Relaxed structures: MgCdS2

A uniaxial stress strained MgCdS2 along [0001]. Positive strain is tensile. The atoms and the rest of the lattice relaxed, so that the only stress is the imposed one.

MgCdS2 (P3m1), relaxed in PBEsol (VASP):
{"group": "P3m1", "cell": {"a": 4.076, "c": 6.578}, "sites": [["Cd", "1b", "1/3", "2/3", 0.5027], ["Mg", "1a", 0, 0, 0.9959], ["S", "1a", 0, 0, 0.3685], ["S", "1b", "1/3", "2/3", 0.8869]]}

MgCdS2 (P3m1), relaxed in PBE+D3(BJ) (Quantum ESPRESSO):
{"group": "P3m1", "cell": {"a": 4.068, "c": 6.591}, "sites": [["Cd", "1b", "1/3", "2/3", 0.5038], ["Mg", "1a", 0, 0, 0.996], ["S", "1a", 0, 0, 0.3657], ["S", "1b", "1/3", "2/3", 0.8885]]}

MgCdS2 (P3m1), relaxed in RPBE (SIESTA):
{"group": "P3m1", "cell": {"a": 4.185, "c": 6.763}, "sites": [["Cd", "1b", "1/3", "2/3", 0.5025], ["Mg", "1a", 0, 0, 0.9966], ["S", "1a", 0, 0, 0.3676], ["S", "1b", "1/3", "2/3", 0.8873]]}

MgCdS2 (P3m1), -1.5% uniaxial strain along [0001], relaxed in PBEsol (VASP):
{"group": "P3m1", "cell": {"a": 4.096, "c": 6.479}, "sites": [["Cd", "1b", "1/3", "2/3", 0.5004], ["Mg", "1a", 0, 0, 0.9935], ["S", "1a", 0, 0, 0.3705], ["S", "1b", "1/3", "2/3", 0.8896]]}

MgCdS2 (P3m1), -1.5% uniaxial strain along [0001], relaxed in PBE+D3(BJ) (Quantum ESPRESSO):
{"group": "P3m1", "cell": {"a": 4.089, "c": 6.492}, "sites": [["Cd", "1b", "1/3", "2/3", 0.5014], ["Mg", "1a", 0, 0, 0.9935], ["S", "1a", 0, 0, 0.3678], ["S", "1b", "1/3", "2/3", 0.8913]]}

MgCdS2 (P3m1), -1.5% uniaxial strain along [0001], relaxed in RPBE (SIESTA):
{"group": "P3m1", "cell": {"a": 4.205, "c": 6.662}, "sites": [["Cd", "1b", "1/3", "2/3", 0.5004], ["Mg", "1a", 0, 0, 0.9944], ["S", "1a", 0, 0, 0.3695], ["S", "1b", "1/3", "2/3", 0.8897]]}

MgCdS2 (P3m1), +1.5% uniaxial strain along [0001], relaxed in PBEsol (VASP):
{"group": "P3m1", "cell": {"a": 4.057, "c": 6.677}, "sites": [["Cd", "1b", "1/3", "2/3", 0.5049], ["Mg", "1a", 0, 0, 0.9981], ["S", "1a", 0, 0, 0.3667], ["S", "1b", "1/3", "2/3", 0.8844]]}

MgCdS2 (P3m1), +1.5% uniaxial strain along [0001], relaxed in PBE+D3(BJ) (Quantum ESPRESSO):
{"group": "P3m1", "cell": {"a": 4.049, "c": 6.69}, "sites": [["Cd", "1b", "1/3", "2/3", 0.506], ["Mg", "1a", 0, 0, 0.9982], ["S", "1a", 0, 0, 0.3638], ["S", "1b", "1/3", "2/3", 0.886]]}

MgCdS2 (P3m1), +1.5% uniaxial strain along [0001], relaxed in RPBE (SIESTA):
{"group": "P3m1", "cell": {"a": 4.169, "c": 6.865}, "sites": [["Cd", "1b", "1/3", "2/3", 0.5043], ["Mg", "1a", 0, 0, 0.9985], ["S", "1a", 0, 0, 0.366], ["S", "1b", "1/3", "2/3", 0.8853]]}

MgCdS2 (P3m1), +3% uniaxial strain along [0001], relaxed in PBEsol (VASP):
{"group": "P3m1", "cell": {"a": 4.038, "c": 6.775}, "sites": [["Cd", "1b", "1/3", "2/3", 0.5068], ["Mg", "1a", 0, 0, 0], ["S", "1a", 0, 0, 0.3652], ["S", "1b", "1/3", "2/3", 0.8821]]}

MgCdS2 (P3m1), +3% uniaxial strain along [0001], relaxed in PBE+D3(BJ) (Quantum ESPRESSO):
{"group": "P3m1", "cell": {"a": 4.03, "c": 6.789}, "sites": [["Cd", "1b", "1/3", "2/3", 0.5081], ["Mg", "1a", 0, 0, 0.0002], ["S", "1a", 0, 0, 0.3621], ["S", "1b", "1/3", "2/3", 0.8837]]}

MgCdS2 (P3m1), +3% uniaxial strain along [0001], relaxed in RPBE (SIESTA):
{"group": "P3m1", "cell": {"a": 4.152, "c": 6.967}, "sites": [["Cd", "1b", "1/3", "2/3", 0.5059], ["Mg", "1a", 0, 0, 0.0001], ["S", "1a", 0, 0, 0.3645], ["S", "1b", "1/3", "2/3", 0.8835]]}

MgCdS2 (P3m1), +3% uniaxial strain along [0001], other dimensions held, relaxed in PBEsol (VASP):
{"group": "P3m1", "cell": {"a": 4.076, "c": 6.775}, "sites": [["Cd", "1b", "1/3", "2/3", 0.5054], ["Mg", "1a", 0, 0, 0.9992], ["S", "1a", 0, 0, 0.3664], ["S", "1b", "1/3", "2/3", 0.8829]]}

MgCdS2 (P3m1), +3% uniaxial strain along [0001], other dimensions held, relaxed in PBE+D3(BJ) (Quantum ESPRESSO):
{"group": "P3m1", "cell": {"a": 4.069, "c": 6.789}, "sites": [["Cd", "1b", "1/3", "2/3", 0.5066], ["Mg", "1a", 0, 0, 0.9994], ["S", "1a", 0, 0, 0.3634], ["S", "1b", "1/3", "2/3", 0.8846]]}

MgCdS2 (P3m1), +3% uniaxial strain along [0001], other dimensions held, relaxed in RPBE (SIESTA):
{"group": "P3m1", "cell": {"a": 4.185, "c": 6.967}, "sites": [["Cd", "1b", "1/3", "2/3", 0.5048], ["Mg", "1a", 0, 0, 0.9995], ["S", "1a", 0, 0, 0.3655], ["S", "1b", "1/3", "2/3", 0.8841]]}
